Li2CdGeTe4 (I-42m)

This crystal was built from Cu2CdGeTe4 (I-42m) by replacing Cu by Li.

r2SCAN: meta-GGA DFT (VASP), gave the structure
HSE06: hybrid DFT (VASP), at the r2SCAN geometry
PBEsol: plane-wave DFT (Quantum ESPRESSO), relaxed for itself
PET-OMat-S: machine-learned potential, relaxed for itself

Computing times, on virtual CPUs of a shared Intel Xeon server
Method | k-points | One run
r2SCAN (VASP) | 8×8×8 | not given
r2SCAN (GPAW) | 8×8×8 | 4.1 min on 8 CPUs
PBEsol (Quantum ESPRESSO) | 8×8×8 | not given
HSE06 (VASP) | 8×8×8 | not given
PET-OMat-S | n/a | under 1 s on 1 CPU
One run is the wall time to compute the 8-atom cell from scratch, at fixed geometry with those k-points, plus any analysis of its bands, orbitals and charges, which differs between methods. HSE06 (VASP) takes its exact exchange from every second k-point along each axis.

Spin-orbit coupling is left out of the properties listed below, though the crystal holds Te.

The crystal is tetragonal (I-42m). Its primitive cell in POSCAR format:
Li2CdGeTe4
1.0
-3.1409 3.1409 6.3197
3.1409 -3.1409 6.3197
3.1409 3.1409 -6.3197
Li Ge Cd Te
2 1 1 4
Direct
0.25 0.75 0.5
0.75 0.25 0.5
0.5 0.5 0
0 0 0
0.1421 0.6053 0
0.3947 0.3947 0.5368
0.6053 0.1421 0
0.8579 0.8579 0.4632

Li has 4 Te at 2.72 Å; Cd has 4 Te at 2.87 Å; Ge has 4 Te at 2.60 Å.

At 0 K, local-orbital PBEsol in the program SIESTA finds no imaginary vibration at the zone centre.

Property | Method and value
Band gap (eV) | r2SCAN gives 1.08, HSE06 gives 1.53, PBEsol gives 0.69
Formation energy (eV/atom) | r2SCAN gives −0.617, PBEsol gives −0.446, PET-OMat-S gives −0.524
Volume per atom (Å³) | r2SCAN gives 31.17, PBEsol gives 30.20, PET-OMat-S gives 31.93
Bulk modulus (GPa) | PET-OMat-S gives 26
Harmonic-mean electron mass (m_e) | r2SCAN gives 0.258, PBEsol gives 0.209
Harmonic-mean hole mass (m_e) | r2SCAN gives 0.37, PBEsol gives 0.29
Highest TO phonon at Γ (cm⁻¹) | PET-OMat-S gives 325

In r2SCAN the gap is indirect; the valence edge is mainly Te p; the conduction edge is mainly Te p and Ge s.